Crystal record: Tb2Ni3Zn4Ga5 (Cmcm)

The starting structure is that of Lu2Co3Ga9 (Cmcm), with Lu replaced by Tb, Co replaced by Ni, and the Ga on one of its sites replaced by Zn.

VASP relaxed the atoms and the lattice in PBE, with PBE PAW potentials (Ni_pv, Zn, Ga_d, Tb_3), a 520 eV cutoff, Gaussian smearing of 0.1 eV and 4×4×3 k-points along the computed cell's own vectors. The spins are collinear and spin–orbit coupling is left out, so no moment has an orbital part. An atom's moment is the part within a sphere round it, so the atoms' moments needn't add up to the cell's.

Computing times, on virtual CPUs of a shared Intel Xeon server
Method | k-points | Work | Runs | Total CPU time
PBE (VASP) | 4×4×3 | 1 cell of 28 atoms, relaxed | 4 | 6.4 h
A total includes any relaxation, mostly from another method's geometry, and further runs for band edges, spin states, other properties or references, whose cells and meshes can differ.

The 4f electrons of Tb are frozen in the core, as in Tb³⁺, so no computed moment includes theirs. By Hund's rules the free ion has 9 μB, from spin and orbit together, and a crystal's field can lower that. The PBE formation energy is against the pure elements, each relaxed by the same method, and has no fitted corrections. In a test on known compounds, such values lay typically 0.05 eV per atom from measured enthalpies, and over 0.18 in one case of ten. It doesn't show whether the crystal is stable against other compounds.

The crystal is orthorhombic, Cmcm (No. 63), with a = 12.765 Å, b = 7.515 Å, c = 9.308 Å. These and the sites are of the conventional cell, and the computed one has 28 atoms.

Element | Site | Position | Spin moment in PBE, without the 4f electrons of Tb (μB)
Ni | 4a | 0, 0, 0 | 0.00
Ni | 8e | 0.3327, 0, 0 | 0.00
Zn | 16h | 0.3315, 0.3332, 0.0721 | 0.00
Ga | 8f | 0, 0.3312, 0.0522 | 0.00
Ga | 4c | 0, 0.1250, 3/4 | 0.00
Ga | 8g | 0.3909, 0.0616, 1/4 | 0.00
Tb | 8g | 0.1612, 0.1670, 1/4 | 0.00

Property | Method and value
Net spin moment of the 28-atom cell, without the 4f electrons of Tb | PBE gives 0.00 μB
Formation energy | PBE gives −0.452 eV/atom
Volume | PBE gives 15.94 Å³ per atom

In PBE the state given has no atom with a moment of 0.1 μB or more, and no gap or one of under 0.1 eV. Its spins started with sizes of 1.5 μB on Ni. The crystal was first relaxed from a start with parallel spins, and two other patterns of signs were then tried at that geometry. Both ended with much the same moments as the first. An order that wasn't tried may lie lower. The relaxation kept the symmetry of the atoms and their starting spins. Any distortions of under 0.02 Å were then averaged out.